Relaxed structures: In2GaSe3

In In2GaSe3, one In atom in 12 (next to 1 In and 3 Se) was replaced by Si, Cd or Hg. All runs used one cell of 36 atoms, in which the atoms and the lattice relaxed.

In2GaSe3 (C2/m), relaxed in r2SCAN+D3(BJ):
{"group": "C2/m", "cell": {"a": 11.226, "b": 3.97, "c": 14.901, "beta": 109.65}, "sites": [["Ga", "4i", 0.1262, 0, 0.319], ["In", "4i", 0.095, 0, 0.6517], ["In", "4i", 0.1095, 0, 0.9792], ["Se", "4i", 0.1608, 0.5, 0.2282], ["Se", "4i", 0.1613, 0.5, 0.5573], ["Se", "4i", 0.1643, 0.5, 0.8827]]}

In2GaSe3 (C2/m), relaxed in rVV10:
{"group": "C2/m", "cell": {"a": 11.495, "b": 4.083, "c": 14.709, "beta": 109.68}, "sites": [["Ga", "4i", 0.1259, 0, 0.3195], ["In", "4i", 0.0966, 0, 0.6522], ["In", "4i", 0.1103, 0, 0.9803], ["Se", "4i", 0.1588, 0.5, 0.2247], ["Se", "4i", 0.1603, 0.5, 0.5536], ["Se", "4i", 0.1621, 0.5, 0.8794]]}

In2GaSe3 (C2/m), relaxed in r2SCAN+D3(BJ)-ATM:
{"group": "C2/m", "cell": {"a": 11.206, "b": 3.971, "c": 15.101, "beta": 109.46}, "sites": [["Ga", "4i", 0.1264, 0, 0.3188], ["In", "4i", 0.0948, 0, 0.6512], ["In", "4i", 0.1094, 0, 0.9789], ["Se", "4i", 0.1616, 0.5, 0.2294], ["Se", "4i", 0.1618, 0.5, 0.5583], ["Se", "4i", 0.1651, 0.5, 0.884]]}

Si substituting for In (next to 1 In and 3 Se) in In2GaSe3 (C2/m), 1 in 12, relaxed in r2SCAN+D3(BJ):
36
Lattice="5.6168 -5.9376 0.0409 -5.6168 -5.9376 -0.0409 4.8895 0 -13.7867" pbc="T T T"
In 3.597 -7.913 -13.493
In 3.597 -3.962 -13.493
Se 2.612 -10 -12.263
Se 2.612 -1.875 -12.263
Se 2.501 -5.938 -12.099
Se 5.638 -9.873 -10.696
Se 5.561 -5.938 -10.701
Se 5.638 -2.002 -10.696
Ga -0.836 -5.938 -9.483
Ga 4.76 -7.923 -9.402
Ga 4.76 -3.952 -9.402
In 2.133 -7.935 -9.009
In 7.752 -5.938 -9.029
In 2.133 -3.94 -9.009
Se 0.904 -9.917 -7.704
Se 0.914 -5.938 -7.714
Se 0.904 -1.958 -7.704
Se 3.936 -9.9 -6.116
Se 3.957 -5.938 -6.054
Se 3.936 -1.975 -6.116
In 2.713 -7.924 -4.782
In -2.906 -5.938 -4.823
In 2.713 -3.951 -4.782
Ga 0.08 -7.91 -4.412
Ga 0.08 -3.966 -4.412
Ga 5.689 -5.938 -4.274
Se -0.783 -9.849 -3.081
Se -0.75 -5.938 -3.137
Se -0.783 -2.027 -3.081
Se 2.339 -5.938 -1.736
Se -3.337 -7.715 -1.474
Se -3.337 -4.16 -1.474
In 1.38 -7.871 -0.206
In 1.38 -4.004 -0.206
Si -4.088 -5.938 -0.105
In 4.49 -5.938 -0.028

Si substituting for In (next to 1 In and 3 Se) in In2GaSe3 (C2/m), 1 in 12, relaxed in rVV10:
36
Lattice="5.7553 -6.149 0.0499 -5.7553 -6.149 -0.0499 4.9861 0 -13.5248" pbc="T T T"
In 9.61 -6.149 -13.39
In 3.649 -8.2 -13.339
In 3.649 -4.099 -13.339
Se 2.395 -6.149 -11.993
Se 2.689 -10.309 -11.941
Se 2.689 -1.989 -11.941
Se 5.594 -6.149 -10.575
Se 5.741 -10.22 -10.533
Se 5.741 -2.078 -10.533
Ga -0.881 -6.149 -9.287
Ga 4.827 -8.209 -9.226
Ga 4.827 -4.089 -9.226
In 7.89 -6.149 -8.877
In 2.137 -8.236 -8.808
In 2.137 -4.062 -8.808
Se 0.885 -10.29 -7.503
Se 0.927 -6.149 -7.494
Se 0.885 -2.008 -7.503
Se 4.055 -10.251 -6.04
Se 4.037 -6.149 -5.99
Se 4.055 -2.047 -6.04
In 2.805 -8.212 -4.683
In -2.941 -6.149 -4.73
In 2.805 -4.086 -4.683
Ga 0.109 -8.194 -4.305
Ga 0.109 -4.104 -4.305
Ga 5.843 -6.149 -4.198
Se -0.781 -10.197 -2.955
Se -0.707 -6.149 -3
Se -0.781 -2.101 -2.955
Se 2.492 -6.149 -1.642
Se 2.295 -10.425 -1.525
Se 2.295 -1.873 -1.525
Si -4.184 -6.149 -0.273
In 1.426 -8.14 -0.141
In 1.426 -4.158 -0.141

Cd substituting for In (next to 1 In and 3 Se) in In2GaSe3 (C2/m), 1 in 12, relaxed in r2SCAN+D3(BJ):
36
Lattice="5.5691 -5.9956 0.0435 -5.5691 -5.9956 -0.0435 4.8469 0 -14.0786" pbc="T T T"
In 3.473 -7.976 -13.794
In 9.116 -5.996 -13.772
In 3.473 -4.015 -13.794
Se 7.987 -7.994 -12.407
Se 2.458 -5.996 -12.41
Se 7.987 -3.997 -12.407
Se 5.544 -9.992 -10.833
Se 5.571 -5.996 -10.817
Se 5.544 -1.999 -10.833
Ga 4.732 -7.994 -9.567
Ga -0.843 -5.996 -9.613
Ga 4.732 -3.997 -9.567
In 2.101 -7.989 -9.194
In 2.101 -4.002 -9.194
In 7.671 -5.996 -9.123
Se 0.909 -9.985 -7.857
Se 0.905 -5.996 -7.865
Se 0.909 -2.007 -7.857
Se 3.949 -9.992 -6.212
Se 3.948 -5.996 -6.213
Se 3.949 -1.999 -6.212
In 2.756 -7.995 -4.881
In -2.815 -5.996 -4.934
In 2.756 -3.996 -4.881
Ga 0.126 -7.997 -4.504
Ga 5.7 -5.996 -4.465
Ga 0.126 -3.994 -4.504
Se -0.692 -9.999 -3.247
Se -0.705 -5.996 -3.244
Se -0.692 -1.992 -3.247
Se 2.415 -9.963 -1.65
Se 2.415 -2.028 -1.65
Se 2.373 -5.996 -1.629
Cd -4.241 -5.996 -0.356
In 1.32 -8.013 -0.296
In 1.32 -3.978 -0.296

Cd substituting for In (next to 1 In and 3 Se) in In2GaSe3 (C2/m), 1 in 12, relaxed in rVV10:
36
Lattice="5.7002 -6.1583 0.0742 -5.7002 -6.1583 -0.0742 4.8819 0 -13.8985" pbc="T T T"
In 3.479 -8.195 -13.622
In 9.27 -6.158 -13.58
In 3.479 -4.122 -13.622
Se 2.406 -10.265 -12.257
Se 2.406 -2.051 -12.257
Se 2.437 -6.158 -12.218
Se 5.604 -10.264 -10.728
Se 5.63 -6.158 -10.711
Se 5.604 -2.053 -10.728
Ga -0.929 -6.158 -9.507
Ga 4.78 -8.213 -9.428
Ga 4.78 -4.104 -9.428
In 2.082 -8.204 -9.089
In 2.082 -4.112 -9.089
In 7.782 -6.158 -8.989
Se 0.877 -10.255 -7.717
Se 0.87 -6.158 -7.724
Se 0.877 -2.061 -7.717
Se 4.014 -10.262 -6.174
Se 4.016 -6.158 -6.173
Se 4.014 -2.054 -6.174
In -2.894 -6.158 -4.89
In 2.808 -8.211 -4.806
In 2.808 -4.106 -4.806
Ga 0.112 -8.214 -4.464
Ga 0.112 -4.103 -4.464
Ga 5.817 -6.158 -4.389
Se -0.719 -10.27 -3.172
Se -0.733 -6.158 -3.17
Se -0.719 -2.046 -3.172
Se 2.463 -10.233 -1.66
Se 2.463 -2.083 -1.66
Se 2.422 -6.158 -1.644
Cd -4.328 -6.158 -0.382
In 1.352 -8.226 -0.28
In 1.352 -4.091 -0.28

Hg substituting for In (next to 1 In and 3 Se) in In2GaSe3 (C2/m), 1 in 12, relaxed in r2SCAN+D3(BJ):
36
Lattice="5.5657 -5.9918 0.042 -5.5657 -5.9918 -0.042 4.8464 0 -14.1081" pbc="T T T"
In 3.471 -7.947 -13.827
In 9.044 -5.992 -13.757
In 3.471 -4.037 -13.827
Se 2.412 -9.966 -12.476
Se 2.412 -2.018 -12.476
Se 2.466 -5.992 -12.429
Se 5.545 -9.99 -10.851
Se 5.545 -1.994 -10.851
Se 5.58 -5.992 -10.832
Ga 4.739 -7.99 -9.585
Ga -0.836 -5.992 -9.621
Ga 4.739 -3.994 -9.585
In 2.108 -7.981 -9.214
In 2.108 -4.003 -9.214
In 7.674 -5.992 -9.133
Se 0.916 -9.975 -7.87
Se 0.915 -5.992 -7.877
Se 0.916 -2.009 -7.87
Se 3.955 -9.988 -6.224
Se 3.958 -5.992 -6.222
Se 3.955 -1.995 -6.224
In 2.765 -7.992 -4.894
In -2.804 -5.992 -4.936
In 2.765 -3.991 -4.894
Ga 0.136 -7.993 -4.516
Ga 5.704 -5.992 -4.467
Ga 0.136 -3.991 -4.516
Se -0.684 -9.989 -3.254
Se -0.688 -5.992 -3.253
Se -0.684 -1.995 -3.254
Se 2.439 -9.963 -1.669
Se 2.439 -2.021 -1.669
Se 2.38 -5.992 -1.623
Hg -4.392 -5.992 -0.403
In 1.315 -8.033 -0.316
In 1.315 -3.951 -0.316

Hg substituting for In (next to 1 In and 3 Se) in In2GaSe3 (C2/m), 1 in 12, relaxed in rVV10:
36
Lattice="5.6977 -6.1549 0.0719 -5.6977 -6.1549 -0.0719 4.8843 0 -13.9295" pbc="T T T"
In 3.477 -8.164 -13.648
In 9.185 -6.155 -13.555
In 3.477 -4.145 -13.648
Se 2.396 -10.238 -12.277
Se 2.396 -2.072 -12.277
Se 2.443 -6.155 -12.231
Se 5.605 -10.263 -10.747
Se 5.639 -6.155 -10.727
Se 5.605 -2.047 -10.747
Ga -0.922 -6.155 -9.516
Ga 4.789 -8.21 -9.447
Ga 4.789 -4.1 -9.447
In 2.09 -8.195 -9.113
In 2.09 -4.115 -9.113
In 7.785 -6.155 -9.003
Se 0.888 -10.246 -7.732
Se 0.882 -6.155 -7.738
Se 0.888 -2.064 -7.732
Se 4.025 -10.26 -6.188
Se 4.029 -6.155 -6.185
Se 4.025 -2.05 -6.188
In -2.88 -6.155 -4.894
In 2.821 -8.209 -4.821
In 2.821 -4.1 -4.821
Ga 0.126 -8.21 -4.477
Ga 0.126 -4.099 -4.477
Ga 5.825 -6.155 -4.394
Se -0.707 -10.261 -3.182
Se -0.712 -6.155 -3.181
Se -0.707 -2.048 -3.182
Se 2.497 -10.225 -1.682
Se 2.497 -2.085 -1.682
Se 2.43 -6.155 -1.635
Hg -4.488 -6.155 -0.442
In 1.343 -8.248 -0.301
In 1.343 -4.062 -0.301

Hg substituting for In (next to 1 In and 3 Se) in In2GaSe3 (C2/m), 1 in 12, relaxed in r2SCAN+D3(BJ)-ATM:
36
Lattice="5.5524 -5.9931 0.0358 -5.5524 -5.9931 -0.0358 4.8522 0 -14.3351" pbc="T T T"
In 3.475 -7.948 -14.045
In 9.036 -5.993 -13.981
In 3.475 -4.038 -14.045
Se 7.972 -8.011 -12.658
Se 7.972 -3.975 -12.658
Se 2.478 -5.993 -12.644
Se 5.551 -9.992 -11.01
Se 5.586 -5.993 -10.991
Se 5.551 -1.994 -11.01
Ga -0.817 -5.993 -9.773
Ga 4.744 -7.991 -9.745
Ga 4.744 -3.995 -9.745
In 2.116 -7.983 -9.352
In 2.116 -4.003 -9.352
In 7.669 -5.993 -9.278
Se 0.924 -9.977 -8.011
Se 0.925 -5.993 -8.017
Se 0.924 -2.009 -8.011
Se 3.954 -9.99 -6.31
Se 3.956 -5.993 -6.308
Se 3.954 -1.996 -6.31
In 2.763 -7.993 -4.982
In -2.792 -5.993 -5.019
In 2.763 -3.993 -4.982
Ga 0.137 -7.994 -4.583
Ga 0.137 -3.992 -4.583
Ga 5.692 -5.993 -4.541
Se -0.683 -9.991 -3.321
Se -0.687 -5.993 -3.32
Se -0.683 -1.995 -3.321
Se 2.435 -9.965 -1.679
Se 2.435 -2.021 -1.679
Se 2.376 -5.993 -1.633
Hg -4.383 -5.993 -0.411
In 1.313 -8.034 -0.326
In 1.313 -3.952 -0.326
